Crystal record: TbFe2RhGe2 (Cmmm)

The starting structure is that of LaRh3Si2 (Imma), with La replaced by Tb, the Rh on one of its sites replaced by Fe, and Si replaced by Ge.

Method
VASP relaxed the atoms and the lattice in PBE, with PBE PAW potentials (Fe_pv, Ge_d, Rh_pv, Tb_3), a 520 eV cutoff, Gaussian smearing of 0.1 eV and 6×6×6 k-points along the computed cell's own vectors. The spins are collinear and spin–orbit coupling is left out, so no moment has an orbital part. An atom's moment is the part within a sphere round it, so the atoms' moments needn't add up to the cell's. In a test, such moments on V to Ni lay typically 0.2 to 0.4 μB from measured ordered moments. In a test, a search of spin orders like the one below ended with antiparallel spins for three in four known antiferromagnets, and with parallel ones for seven in eight ferromagnets.

Computing times, on virtual CPUs of a shared server
Method | k-points | Work | Runs | Total CPU time
PBE (VASP) | 6×6×6 | 1 cell of 12 atoms, relaxed | 7 | 6.9 h
A total includes any relaxation, mostly from another method's geometry, and further runs for band edges, spin states, other properties or references, whose cells and meshes can differ.

The 4f electrons of Tb are frozen in the core, as in Tb³⁺, so no computed moment includes theirs. By Hund's rules the free ion has 9 μB, from spin and orbit together, and a crystal's field can lower that. The PBE formation energy is against the pure elements, each relaxed by the same method, and has no fitted corrections. In a test on known compounds, such values lay typically 0.05 eV per atom from measured enthalpies, and over 0.18 in one case of ten. It doesn't show whether the crystal is stable against other compounds.

Structure
The crystal is orthorhombic (Cmmm). Its 12-atom cell in extended XYZ format, in Å:
12
Lattice="-3.8001 4.805 2.5884 3.8001 -4.805 2.5884 3.8001 4.805 -2.5884" pbc="T T T"
Fe 1.9 4.805 0
Fe 1.9 0 0
Fe 1.9 0 2.588
Fe 5.7 0 0
Ge 0 0.718 1.294
Ge 3.8 4.087 1.294
Ge 3.8 0.718 1.294
Ge 0 4.087 1.294
Rh -1.9 2.403 1.294
Rh 1.9 2.403 1.294
Tb 3.8 -2.403 1.294
Tb 3.8 2.403 -1.294

Spin moments in μB, without the 4f electrons of Tb, in the same order of atoms:
PBE: 1.39 1.39 1.39 1.39 −0.06 −0.06 −0.06 −0.06 0.00 0.00 −0.20 −0.20

Results
Property | Method and value
Net spin moment of the 12-atom cell, without the 4f electrons of Tb | PBE gives 4.67 μB
Formation energy | PBE gives −0.476 eV/atom
Volume | PBE gives 15.75 Å³ per atom

In PBE the state given has parallel spins, and no gap or one of under 0.1 eV. Its spins started with sizes of 3 μB on Fe. The crystal was first relaxed from a start with parallel spins, and two other patterns of signs were then tried at that geometry. The first state is the one given. The nearest other had antiparallel spins that cancel, and lay 11 meV per atom of Fe above it. An order that wasn't tried may lie lower. The relaxation kept the symmetry of the atoms and their starting spins. Any distortions of under 0.02 Å were then averaged out. The crystal started in the space group Imma and ended in Cmmm.